RbMnGaF6 (Imma)

The starting structure is that of CsMgGaF6 (Imma), with Mg replaced by Mn, and Cs replaced by Rb.

VASP relaxed the atoms and the lattice in PBE+U, with PBE PAW potentials (F, Mn_pv, Ga_d, Rb_sv), a 520 eV cutoff, Gaussian smearing of 0.05 eV, U = 3.9 eV on Mn d and 4×4×4 k-points along the computed cell's own vectors. r2SCAN was run once at that geometry, with no U, from the same starting spins. The spins are collinear and spin–orbit coupling is left out, so no moment has an orbital part. An atom's moment is the part within a sphere round it, so the atoms' moments needn't add up to the cell's. In a test, such moments on V to Ni lay typically 0.2 to 0.4 μB from measured ordered moments. In a test, a search of spin orders like the one below ended with antiparallel spins for three in four known antiferromagnets, and with parallel ones for seven in eight ferromagnets.

Computing times, on virtual CPUs of a shared Intel Xeon server
Method | k-points | Work | Runs | Total CPU time
PBE+U (VASP) | 4×4×4 | 1 cell of 18 atoms, relaxed | 5 | 2.1 h
r2SCAN (VASP) | 4×4×4 | 1 cell of 18 atoms, fixed geometry | 1 | 60 min
A total includes any relaxation, mostly from another method's geometry, and further runs for band edges, spin states, other properties or references, whose cells and meshes can differ.

The PBE+U formation energy is against the pure elements, each relaxed by the same method but with no U on Mn. It includes the fitted corrections of Wang et al. (2021) that the Materials Project uses: −0.462 eV for each F and −1.668 eV for each Mn. In a test on known compounds, such values lay typically 0.05 eV per atom from measured enthalpies, and over 0.18 in one case of ten. It doesn't show whether the crystal is stable against other compounds.

The crystal is orthorhombic (Imma). Its 18-atom cell in POSCAR format:
RbMnGaF6
1.0
-3.737 3.7757 5.286
3.737 -3.7757 5.286
3.737 3.7757 -5.286
F Mn Ga Rb
12 2 2 2
Direct
0.7983 0.0483 0.75
0.4108 0.6608 0.75
0.8413 0.6941 0.7825
0.4116 0.0588 0.7175
0.8413 0.0588 0.1472
0.4116 0.6941 0.3528
0.2017 0.9517 0.25
0.5892 0.3392 0.25
0.1587 0.3059 0.2175
0.5884 0.9412 0.2825
0.1587 0.9412 0.8528
0.5884 0.3059 0.6472
0.5 0 0
0.5 0.5 0.5
0.5 0 0.5
0 0 0
0.8688 0.6188 0.25
0.1312 0.3812 0.75

Spin moments in μB, in the same order of atoms:
PBE+U: 0.00 0.00 −0.02 0.02 0.02 −0.02 0.00 0.00 −0.02 0.02 0.02 −0.02 4.67 −4.67 0.00 0.00 0.00 0.00
r2SCAN: 0.00 0.00 −0.02 0.02 0.02 −0.02 0.00 0.00 −0.02 0.02 0.02 −0.02 4.62 −4.62 0.00 0.00 0.00 0.00

Property | Method and value
Net spin moment of the 18-atom cell | PBE+U gives 0.00 μB, r2SCAN gives 0.00 μB
Formation energy | PBE+U gives −3.027 eV/atom
Volume | PBE+U gives 16.57 Å³ per atom

In PBE+U the state given has antiparallel spins that cancel, and a gap at the computed k-points. Its spins started with sizes of 5 μB on Mn. The crystal was first relaxed from a start with parallel spins, and one other pattern of signs was then tried at that geometry. That lay 6 meV per atom of Mn below the first state, so it was relaxed in its turn and is the one given. The first had parallel spins, with a net moment of 10.00 μB for this cell. So small a difference leaves the true order open. The relaxation kept the symmetry of the atoms and their starting spins. Any distortions of under 0.02 Å were then averaged out.